Relaxed structures: MgPt2Al

Films of MgPt2Al with (100) faces were cut to different thicknesses. Each has the bulk's composition, and bare surfaces. Indices refer to the conventional cell of the ordered crystal (I4/mmm). On the tetragonal axes of the simpler crystal in which Mg and Al aren't told apart, (100) is of the type {110}. The in-plane lattice was held at the bulk's, and all atoms relaxed.

The (100) surface of MgPt2Al (I4/mmm), 4.1 Å film, relaxed in r2SCAN:
8
Lattice="7.043 0 0 0 4.0941 0 0 0 15.0378" pbc="T T F"
Mg 3.522 2.047 6.163
Pt 1.46 0 6.627
Pt 5.583 0 6.627
Al 0 2.047 6.618
Al 3.522 0 8.419
Pt 2.061 2.047 8.411
Pt 4.982 2.047 8.411
Mg 0 0 8.875

The (100) surface of MgPt2Al (I4/mmm), 4.1 Å film, relaxed in PBEsol:
8
Lattice="7.0524 0 0 0 4.0765 0 0 0 15.0378" pbc="T T F"
Mg 3.526 2.038 6.147
Pt 1.462 0 6.639
Pt 5.591 0 6.639
Al 0 2.038 6.605
Al 3.526 0 8.433
Pt 2.064 2.038 8.399
Pt 4.988 2.038 8.399
Mg 0 0 8.891

The (100) surface of MgPt2Al (I4/mmm), 6.1 Å film, relaxed in r2SCAN:
12
Lattice="7.043 0 0 0 4.0941 0 0 0 17.0757" pbc="T T F"
Mg 3.522 2.047 6.247
Al 0 2.047 6.354
Pt 1.562 0 6.561
Pt 5.481 0 6.561
Mg 0 0 8.538
Al 3.522 0 8.538
Pt 1.931 2.047 8.538
Pt 5.112 2.047 8.538
Pt 1.562 0 10.515
Pt 5.481 0 10.515
Al 0 2.047 10.722
Mg 3.522 2.047 10.829

The (100) surface of MgPt2Al (I4/mmm), 6.1 Å film, relaxed in PBEsol:
12
Lattice="7.0524 0 0 0 4.0765 0 0 0 17.0757" pbc="T T F"
Mg 3.526 2.038 6.232
Al 0 2.038 6.37
Pt 1.579 0 6.577
Pt 5.473 0 6.577
Mg 0 0 8.538
Al 3.526 0 8.538
Pt 1.93 2.038 8.538
Pt 5.122 2.038 8.538
Pt 1.579 0 10.498
Pt 5.473 0 10.498
Al 0 2.038 10.706
Mg 3.526 2.038 10.844

The (100) surface of MgPt2Al (I4/mmm), 8.2 Å film, relaxed in r2SCAN:
16
Lattice="7.043 0 0 0 4.0941 0 0 0 19.1135" pbc="T T F"
Mg 3.522 2.047 6.199
Al 0 2.047 6.316
Pt 1.522 0 6.554
Pt 5.521 0 6.554
Al 3.522 0 8.32
Pt 1.852 2.047 8.516
Pt 5.191 2.047 8.516
Mg 0 0 8.611
Mg 3.522 2.047 10.502
Pt 1.669 0 10.598
Pt 5.374 0 10.598
Al 0 2.047 10.793
Pt 1.999 2.047 12.559
Pt 5.044 2.047 12.559
Al 3.522 0 12.798
Mg 0 0 12.914

The (100) surface of MgPt2Al (I4/mmm), 8.2 Å film, relaxed in PBEsol:
16
Lattice="7.0524 0 0 0 4.0765 0 0 0 19.1135" pbc="T T F"
Mg 3.526 2.038 6.194
Al 0 2.038 6.334
Pt 1.534 0 6.574
Pt 5.519 0 6.574
Al 3.526 0 8.335
Pt 1.846 2.038 8.522
Pt 5.206 2.038 8.522
Mg 0 0 8.619
Mg 3.526 2.038 10.494
Pt 1.68 0 10.592
Pt 5.372 0 10.592
Al 0 2.038 10.778
Pt 1.992 2.038 12.539
Pt 5.06 2.038 12.539
Al 3.526 0 12.78
Mg 0 0 12.92

The (100) surface of MgPt2Al (I4/mmm), 10.2 Å film, relaxed in r2SCAN:
20
Lattice="7.043 0 0 0 4.0941 0 0 0 21.1513" pbc="T T F"
Mg 3.522 2.047 6.194
Al 0 2.047 6.333
Pt 1.533 0 6.573
Pt 5.51 0 6.573
Al 3.522 0 8.349
Pt 1.843 2.047 8.53
Pt 5.2 2.047 8.53
Mg 0 0 8.619
Pt 1.811 0 10.576
Pt 5.232 0 10.576
Al 0 2.047 10.576
Mg 3.522 2.047 10.576
Mg 0 0 12.532
Pt 1.843 2.047 12.621
Pt 5.2 2.047 12.621
Al 3.522 0 12.803
Pt 1.533 0 14.578
Pt 5.51 0 14.578
Al 0 2.047 14.818
Mg 3.522 2.047 14.958

The (100) surface of MgPt2Al (I4/mmm), 10.2 Å film, relaxed in PBEsol:
20
Lattice="7.0524 0 0 0 4.0765 0 0 0 21.1513" pbc="T T F"
Mg 3.526 2.038 6.189
Al 0 2.038 6.357
Pt 1.544 0 6.596
Pt 5.508 0 6.596
Al 3.526 0 8.362
Pt 1.844 2.038 8.539
Pt 5.208 2.038 8.539
Mg 0 0 8.631
Pt 1.818 0 10.576
Pt 5.234 0 10.576
Al 0 2.038 10.576
Mg 3.526 2.038 10.576
Mg 0 0 12.52
Pt 1.844 2.038 12.612
Pt 5.208 2.038 12.612
Al 3.526 0 12.789
Pt 1.544 0 14.556
Pt 5.508 0 14.556
Al 0 2.038 14.794
Mg 3.526 2.038 14.963
